Relaxed structures: Sr2HfSnO6

In Sr2HfSnO6, every Sr atom was replaced by Ca, Cd or Pb. Each began in the structure of Sr2HfSnO6, and the atoms and the lattice relaxed within its symmetry.

Sr2HfSnO6 (C2/m), relaxed in vdW-DF-cx (SIESTA):
{"group": "C2/m", "cell": {"a": 9.989, "b": 5.768, "c": 5.817, "beta": 125.58}, "sites": [["Hf", "2c", 0, 0, 0.5], ["O", "4i", 0.2488, 0, 0.6732], ["O", "8j", 0.0414, 0.2488, 0.7902], ["Sn", "2b", 0, 0.5, 0], ["Sr", "4i", 0.2497, 0, 0.2418]]}

Ca2HfSnO6 (C2/m), relaxed in LDA (our DFT code):
{"group": "C2/m", "cell": {"a": 9.598, "b": 5.617, "c": 5.558, "beta": 125.14}, "sites": [["Ca", "4i", 0.2492, 0, 0.2246], ["Hf", "2c", 0, 0, 0.5], ["O", "4i", 0.2497, 0.5, 0.364], ["O", "8j", 0.0642, 0.2501, 0.8151], ["Sn", "2b", 0, 0.5, 0]]}

Ca2HfSnO6 (C2/m), relaxed in vdW-DF-cx (SIESTA):
{"group": "C2/m", "cell": {"a": 9.776, "b": 5.697, "c": 5.663, "beta": 125.3}, "sites": [["Ca", "4i", 0.2497, 0, 0.2273], ["Hf", "2c", 0, 0, 0.5], ["O", "4i", 0.2483, 0, 0.6359], ["O", "8j", 0.0634, 0.2489, 0.8125], ["Sn", "2b", 0, 0.5, 0]]}

Cd2HfSnO6 (C2/m), relaxed in LDA (our DFT code):
{"group": "C2/m", "cell": {"a": 9.498, "b": 5.676, "c": 5.424, "beta": 124.69}, "sites": [["Cd", "4i", 0.2488, 0.5, 0.7213], ["Hf", "2c", 0, 0, 0.5], ["O", "4i", 0.2497, 0, 0.8848], ["O", "8j", 0.0718, 0.2517, 0.3204], ["Sn", "2b", 0, 0.5, 0]]}

Cd2HfSnO6 (C2/m), relaxed in vdW-DF-cx (SIESTA):
{"group": "C2/m", "cell": {"a": 9.676, "b": 5.74, "c": 5.544, "beta": 124.81}, "sites": [["Cd", "4i", 0.2483, 0.5, 0.7241], ["Hf", "2c", 0, 0, 0.5], ["O", "4i", 0.2477, 0, 0.8782], ["O", "8j", 0.0707, 0.2502, 0.3212], ["Sn", "2b", 0, 0.5, 0]]}

Pb2HfSnO6 (C2/m), relaxed in LDA (our DFT code):
{"group": "C2/m", "cell": {"a": 9.88, "b": 5.719, "c": 5.767, "beta": 125.69}, "sites": [["Hf", "2c", 0, 0, 0.5], ["O", "4i", 0.2495, 0.5, 0.3193], ["O", "8j", 0.0418, 0.2505, 0.7924], ["Pb", "4i", 0.2498, 0, 0.2349], ["Sn", "2b", 0, 0.5, 0]]}

Pb2HfSnO6 (C2/m), relaxed in vdW-DF-cx (SIESTA):
{"group": "C2/m", "cell": {"a": 10.049, "b": 5.812, "c": 5.862, "beta": 125.65}, "sites": [["Hf", "2c", 0, 0, 0.5], ["O", "4i", 0.2488, 0, 0.8165], ["O", "8j", 0.0394, 0.2492, 0.2907], ["Pb", "4i", 0.2498, 0.5, 0.7386], ["Sn", "2b", 0, 0.5, 0]]}

Ca2HfSnO6 (C2/m), held on the lattice of Sr2HfSnO6, relaxed in r2SCAN (our DFT code):
{"group": "C2/m", "cell": {"a": 9.942, "b": 5.755, "c": 5.78, "beta": 125.47}, "sites": [["Ca", "4i", 0.2493, 0, 0.2262], ["Hf", "2c", 0, 0, 0.5], ["O", "4i", 0.2496, 0.5, 0.3538], ["O", "8j", 0.0585, 0.2505, 0.8095], ["Sn", "2b", 0, 0.5, 0]]}

Ca2HfSnO6 (C2/m), held on the lattice of Sr2HfSnO6, relaxed in LDA (our DFT code):
{"group": "C2/m", "cell": {"a": 9.819, "b": 5.681, "c": 5.717, "beta": 125.51}, "sites": [["Ca", "4i", 0.2492, 0, 0.2236], ["Hf", "2c", 0, 0, 0.5], ["O", "4i", 0.2498, 0, 0.6404], ["O", "8j", 0.0619, 0.2501, 0.8123], ["Sn", "2b", 0, 0.5, 0]]}

Ca2HfSnO6 (C2/m), held on the lattice of Sr2HfSnO6, relaxed in vdW-DF-cx (SIESTA):
{"group": "C2/m", "cell": {"a": 9.989, "b": 5.768, "c": 5.817, "beta": 125.58}, "sites": [["Ca", "4i", 0.2497, 0, 0.2265], ["Hf", "2c", 0, 0, 0.5], ["O", "4i", 0.2478, 0, 0.6397], ["O", "8j", 0.0613, 0.2486, 0.8096], ["Sn", "2b", 0, 0.5, 0]]}
